Relaxed structures: In2Ga2AlN5

Biaxial strain was applied to In2Ga2AlN5 in the (001) plane. Positive strain is tensile. Indices refer to the conventional cell of the ordered crystal (Imm2). The atoms and the rest of the lattice relaxed, so that the only stress is the imposed one.

In2Ga2AlN5 (Imm2), -1% biaxial strain in the (001) plane, relaxed in PBEsol (VASP):
{"group": "Imm2", "cell": {"a": 3.25, "b": 16.292, "c": 4.743}, "sites": [["Al", "2b", 0, 0.5, 0.9955], ["Ga", "4d", 0, 0.2995, 0.0034], ["In", "4d", 0, 0.1024, 0.0002], ["N", "2a", 0, 0, 0.2838], ["N", "4d", 0, 0.2086, 0.2712], ["N", "4d", 0, 0.4025, 0.2105]]}

In2Ga2AlN5 (Imm2), +1% biaxial strain in the (001) plane, relaxed in PBEsol (VASP):
{"group": "Imm2", "cell": {"a": 3.316, "b": 16.621, "c": 4.632}, "sites": [["Al", "2b", 0, 0.5, 0.9955], ["Ga", "4d", 0, 0.2993, 0.0036], ["In", "4d", 0, 0.1023, 0.0004], ["N", "2a", 0, 0, 0.2853], ["N", "4d", 0, 0.2084, 0.2714], ["N", "4d", 0, 0.4023, 0.2092]]}

In2Ga2AlN5 (Imm2), +2% biaxial strain in the (001) plane, relaxed in PBEsol (VASP):
{"group": "Imm2", "cell": {"a": 3.349, "b": 16.786, "c": 4.575}, "sites": [["Al", "2b", 0, 0.5, 0.0046], ["Ga", "4d", 0, 0.2992, 0.9963], ["In", "4d", 0, 0.1022, 0.9996], ["N", "2a", 0, 0, 0.714], ["N", "4d", 0, 0.2082, 0.7284], ["N", "4d", 0, 0.4022, 0.7915]]}

In2Ga2AlN5 (Imm2), +2% biaxial strain in the (001) plane, other dimensions held, relaxed in PBEsol (VASP):
{"group": "Imm2", "cell": {"a": 3.349, "b": 16.786, "c": 4.688}, "sites": [["Al", "2b", 0, 0.5, 0.0043], ["Ga", "4d", 0, 0.2993, 0.9961], ["In", "4d", 0, 0.1022, 0], ["N", "2a", 0, 0, 0.7148], ["N", "4d", 0, 0.2082, 0.7291], ["N", "4d", 0, 0.4023, 0.7902]]}
